Nb2CoAl3 (P63/mmc)

The starting structure is a calculated one from the Open Quantum Materials Database.

How was it computed?
We optimised the atoms and lattice with plane-wave r2SCAN in our DFT code, keeping the symmetry. We then ran the hybrid HSE06 (our DFT code) on the result. For comparison we relaxed it with PBEsol (our DFT code) and the machine-learned potential SevenNet-l3i5.

Computing times, on virtual CPUs of a shared AMD EPYC server
Method | k-points | One run
r2SCAN (our DFT code) | 7×7×4 | 32 s on 1 CPU
r2SCAN (VASP) | 7×7×4 | not given
PBEsol (our DFT code) | 7×7×4 | 16 s on 1 CPU
r2SCAN-L (VASP) | 7×7×4 | not given
r2SCAN (our DFT code, second run) | 7×7×4 | 26 s on 1 CPU
HSE06 (our DFT code) | 7×7×4 | 38 s on 6 CPUs
SevenNet-l3i5 | n/a | under 1 s on 1 CPU
One run is the wall time to compute the 12-atom cell from scratch, at fixed geometry with those k-points, plus any analysis of its bands, orbitals and charges, which differs between methods.

The properties listed below are for a state with no moment on Co. HSE06 tends to make a metal's bands too wide and its moments too large, so a GGA is often nearer to measurement. The density of states is a broadened average over interpolated bands, and can be 20% or more from the value at the Fermi level itself.

Where are the atoms?
The crystal is hexagonal (P63/mmc). Its primitive cell in extended XYZ format, in Å:
12
Lattice="5.1237 0 0 -2.5618 4.4372 0 0 0 7.756" pbc="T T T"
Al 2.562 2.96 1.939
Al 0 1.478 5.817
Al -1.282 3.698 5.817
Al 3.844 0.739 1.939
Al 1.28 0.739 1.939
Al 1.282 3.698 5.817
Co 0 0 0
Co 0 0 3.878
Nb 0 2.958 0.541
Nb 2.562 1.479 7.215
Nb 2.562 1.479 4.419
Nb 0 2.958 3.337

What does the calculation predict?
Property | r2SCAN | HSE06 | PBEsol | SevenNet-l3i5
Formation energy (eV/atom) | −0.475 | n/a | −0.459 | −0.477
Volume per atom (Å³) | 14.69 | n/a | 14.51 | 14.80
Bulk modulus (GPa) | n/a | n/a | 171 | 159
Density of states within 0.4 eV of E_F (states/eV per atom) | 0.66 | 0.51 | 0.67 | n/a
Shear modulus (GPa) | n/a | n/a | 111 | 78
Debye temperature from elasticity (K) | n/a | n/a | 572 | 484

It has no band gap in r2SCAN, and the states at the Fermi level are mainly Nb d and Co d. It has none in HSE06 either.

What is known of its stability?
At 0 K, PBEsol finds no imaginary vibration at the zone centre.